Computed properties of TiRhPdCu (Pmmm)

TiRhPdCu was derived from ZrRhPdCu (Pmmm) by replacing Zr by Ti.

How was it computed?
We optimised the atoms and lattice with plane-wave r2SCAN, keeping the symmetry. For comparison we relaxed it with PBEsol.

Computing times, on virtual CPUs of a shared AMD EPYC server
Method | k-points | One run
r2SCAN | 10×10×9 | 40 s on 1 CPU
PBEsol | 10×10×9 | 35 s on 1 CPU
r2SCAN+D3(BJ)-ATM | 10×10×9 | 24 s on 1 CPU
HSE06 | 8×8×7 | 58 s on 2 CPUs
One run is the wall time to compute the 4-atom cell from scratch, at fixed geometry with those k-points, plus any analysis of its bands, orbitals and charges, which differs between methods.

The plasma energy is the unscreened one, from the bands' slopes on the Fermi surface, which was sampled on a fine grid of its own, and not on the k-mesh. It is not the plasmon's energy, which is shifted by transitions between bands. Among metals that have been measured, Drude fits to optical data mostly come within 10% of such values for simple and noble metals. They are up to about 40% lower for transition metals and their compounds, and lower still for strongly correlated ones. The mean over directions is a root mean square. The resistivity is only the part that phonons cause in a perfect, ordered crystal, by the Boltzmann equation with harmonic phonons and no thermal expansion. In tests, half of 74 compounds measured 1.1 to 2 times r2SCAN's value, or 1.2 to 2.1 times PBEsol's, in part from their defects. A quarter measured more, carbides often several times as much, and a few about a third less than was computed. The mean over directions is the inverse of the mean conductivity, and is near a polycrystal's value.

What does the calculation predict?
Formation energy (eV/atom): r2SCAN gives −0.587, PBEsol gives −0.573
Volume per atom (Å³): r2SCAN gives 13.69, PBEsol gives 13.47
Resistivity from phonons at 300 K (mean over directions), in μΩ cm: r2SCAN gives 14.7, PBEsol gives 14.1
Drude plasma energy (mean over directions), in eV: r2SCAN gives 2.73, PBEsol gives 2.71

It has no band gap in r2SCAN. It has none in HSE06 either.

What is known of its stability?
At 0 K, r2SCAN finds no imaginary vibration in a supercell of 144 atoms.

Where are the atoms?
data_TiRhPdCu
_symmetry_space_group_name_H-M 'Pmmm'
_symmetry_Int_Tables_number 47
_cell_length_a 3.501
_cell_length_b 3.841
_cell_length_c 4.074
_cell_angle_alpha 90
_cell_angle_beta 90
_cell_angle_gamma 90
loop_
_atom_site_label
_atom_site_fract_x
_atom_site_fract_y
_atom_site_fract_z
Cu1 0 0.5 0.5
Ti1 0 0 0
Rh1 0.5 0.5 0
Pd1 0.5 0 0.5